Relaxed structures: Y2Au2Ga

In Y2Au2Ga, every Ga atom was replaced by Al, Zn or In. Each began in the structure of Y2Au2Ga, and the atoms and the lattice relaxed within its symmetry.

Y2Au2Ga (Cmmm), relaxed in rev-vdW-DF2 (VASP):
{"group": "Cmmm", "cell": {"a": 4.458, "b": 14.107, "c": 3.495}, "sites": [["Au", "4j", 0, 0.3093, 0.5], ["Ga", "2c", 0, 0.5, 0.5], ["Y", "4i", 0, 0.1221, 0]]}

Y2Au2Ga (Cmmm), relaxed in optPBE-vdW (VASP):
{"group": "Cmmm", "cell": {"a": 4.466, "b": 14.334, "c": 3.543}, "sites": [["Au", "4j", 0, 0.3096, 0.5], ["Ga", "2c", 0, 0.5, 0.5], ["Y", "4i", 0, 0.1212, 0]]}

Y2Au2Ga (Cmmm), relaxed in r2SCAN+SOC (our DFT code):
{"group": "Cmmm", "cell": {"a": 4.467, "b": 13.985, "c": 3.537}, "sites": [["Au", "4j", 0, 0.3094, 0.5], ["Ga", "2c", 0, 0.5, 0.5], ["Y", "4i", 0, 0.1242, 0]]}

Y2Au2Ga (Cmmm), relaxed in LDA (SIESTA):
{"group": "Cmmm", "cell": {"a": 4.438, "b": 13.792, "c": 3.404}, "sites": [["Au", "4j", 0, 0.309, 0.5], ["Ga", "2c", 0, 0.5, 0.5], ["Y", "4i", 0, 0.1235, 0]]}

Y2Au2Al (Cmmm), relaxed in PBEsol (our DFT code):
{"group": "Cmmm", "cell": {"a": 4.489, "b": 13.869, "c": 3.512}, "sites": [["Al", "2c", 0, 0.5, 0.5], ["Au", "4j", 0, 0.3108, 0.5], ["Y", "4i", 0, 0.1261, 0]]}

Y2Au2Al (Cmmm), relaxed in rev-vdW-DF2 (VASP):
{"group": "Cmmm", "cell": {"a": 4.516, "b": 13.974, "c": 3.525}, "sites": [["Al", "2c", 0, 0.5, 0.5], ["Au", "4j", 0, 0.311, 0.5], ["Y", "4i", 0, 0.1253, 0]]}

Y2Au2Al (Cmmm), relaxed in HSE06 (our DFT code):
{"group": "Cmmm", "cell": {"a": 4.601, "b": 13.956, "c": 3.509}, "sites": [["Al", "2c", 0, 0.5, 0.5], ["Au", "4j", 0, 0.3098, 0.5], ["Y", "4i", 0, 0.1263, 0]]}

Y2Au2Zn (Cmmm), unstable to distortion according to a learned potential, relaxed in PBEsol (our DFT code):
{"group": "Cmmm", "cell": {"a": 4.416, "b": 13.986, "c": 3.525}, "sites": [["Au", "4j", 0, 0.3118, 0.5], ["Y", "4i", 0, 0.1271, 0], ["Zn", "2c", 0, 0.5, 0.5]]}

Y2Au2Zn (Cmmm), unstable to distortion according to a learned potential, relaxed in rev-vdW-DF2 (VASP):
{"group": "Cmmm", "cell": {"a": 4.354, "b": 14.269, "c": 3.571}, "sites": [["Au", "4j", 0, 0.3119, 0.5], ["Y", "4i", 0, 0.1239, 0], ["Zn", "2c", 0, 0.5, 0.5]]}

Y2Au2Zn (Cmmm), unstable to distortion according to a learned potential, relaxed in HSE06 (our DFT code):
{"group": "Cmmm", "cell": {"a": 4.523, "b": 14.104, "c": 3.579}, "sites": [["Au", "4j", 0, 0.3116, 0.5], ["Y", "4i", 0, 0.1305, 0], ["Zn", "2c", 0, 0.5, 0.5]]}

Y2Au2In (Cmmm), relaxed in PBEsol (our DFT code):
{"group": "Cmmm", "cell": {"a": 4.516, "b": 14.387, "c": 3.52}, "sites": [["Au", "4j", 0, 0.3056, 0.5], ["In", "2c", 0, 0.5, 0.5], ["Y", "4i", 0, 0.1293, 0]]}

Y2Au2In (Cmmm), relaxed in rev-vdW-DF2 (VASP):
{"group": "Cmmm", "cell": {"a": 4.54, "b": 14.536, "c": 3.532}, "sites": [["Au", "4j", 0, 0.3056, 0.5], ["In", "2c", 0, 0.5, 0.5], ["Y", "4i", 0, 0.1286, 0]]}

Y2Au2In (Cmmm), relaxed in optPBE-vdW (VASP):
{"group": "Cmmm", "cell": {"a": 4.568, "b": 14.723, "c": 3.578}, "sites": [["Au", "4j", 0, 0.3059, 0.5], ["In", "2c", 0, 0.5, 0.5], ["Y", "4i", 0, 0.1285, 0]]}

Y2Au2In (Cmmm), relaxed in r2SCAN+SOC (our DFT code):
{"group": "Cmmm", "cell": {"a": 4.525, "b": 14.471, "c": 3.588}, "sites": [["Au", "4j", 0, 0.3058, 0.5], ["In", "2c", 0, 0.5, 0.5], ["Y", "4i", 0, 0.1304, 0]]}

Y2Au2In (Cmmm), relaxed in HSE06 (our DFT code):
{"group": "Cmmm", "cell": {"a": 4.627, "b": 14.47, "c": 3.528}, "sites": [["Au", "4j", 0, 0.3044, 0.5], ["In", "2c", 0, 0.5, 0.5], ["Y", "4i", 0, 0.1291, 0]]}

Y2Au2In (Cmmm), relaxed in LDA (SIESTA):
{"group": "Cmmm", "cell": {"a": 4.488, "b": 14.257, "c": 3.443}, "sites": [["Au", "4j", 0, 0.3058, 0.5], ["In", "2c", 0, 0.5, 0.5], ["Y", "4i", 0, 0.1294, 0]]}
